Tetragonal Sc2Ti2ReAl3 from first principles

This crystal was built from Sc4MoAl3 (I4/mmm) by replacing 50% of the Sc by Ti in an ordered pattern, then replacing Mo by Re.

Our DFT code relaxed the cell in r2SCAN, with our DFT code's soft PAW datasets, plane waves to 500 eV, Gaussian smearing of 0.1 eV. A copy was also relaxed with PBEsol (our DFT code) and the machine-learned potential PET-OMat-S.

Computing times, on virtual CPUs of a shared AMD EPYC server
Method | k-points | One run
r2SCAN (our DFT code) | 9×9×9 | 84 s on 1 CPU
r2SCAN (VASP) | 9×9×9 | not given
PBEsol (our DFT code) | 9×9×9 | 71 s on 1 CPU
r2SCAN+rVV10 (VASP) | 9×9×9 | not given
MN15-L (VASP) | 9×9×9 | not given
HSE06 (our DFT code) | 9×9×9 | 55 s on 12 CPUs
PET-OMat-S | n/a | under 1 s on 1 CPU
PBEsol+DMFT (w2dynamics) | 8×8×8 | not given
One run is the wall time to compute the 8-atom cell from scratch, at fixed geometry with those k-points, plus any analysis of its bands, orbitals and charges, which differs between methods. DMFT's k-points and times are for primitive cells, which can have fewer atoms, and one run covers its bands and all the iterations of its loop.

The crystal is tetragonal (I-4m2). Its primitive cell in fractional coordinates:
a, b, c = 4.577, 4.577, 7.245 Å; α, β, γ = 108.41°, 108.41°, 90°
Al 0.5 0.5 0
Al 0.2448 0.2448 0.4896
Al 0.7552 0.7552 0.5104
Ti 0.1228 0.6228 0.2456
Ti 0.3772 0.8772 0.7544
Sc 0.8797 0.3797 0.7594
Sc 0.6203 0.1203 0.2406
Re 0 0 0

At 0 K, PET-OMat-S finds no imaginary vibration in a supercell of 64 atoms.

Formation energy (eV/atom): r2SCAN gives −0.432, PBEsol gives −0.388, PET-OMat-S gives −0.379
Volume per atom (Å³): r2SCAN gives 16.97, PBEsol gives 16.63, PET-OMat-S gives 17.18
Bulk modulus (GPa): PET-OMat-S gives 113

It has no band gap in r2SCAN. Dynamical mean-field theory (PBEsol+DMFT in w2dynamics; U = 3.7 eV and J = 0.57 eV on Ti d) describes the paramagnet at 600 K. Such results depend on U and J. The paramagnet is a Fermi liquid. It has a mass enhancement of 1.1 and no large unscreened d moment.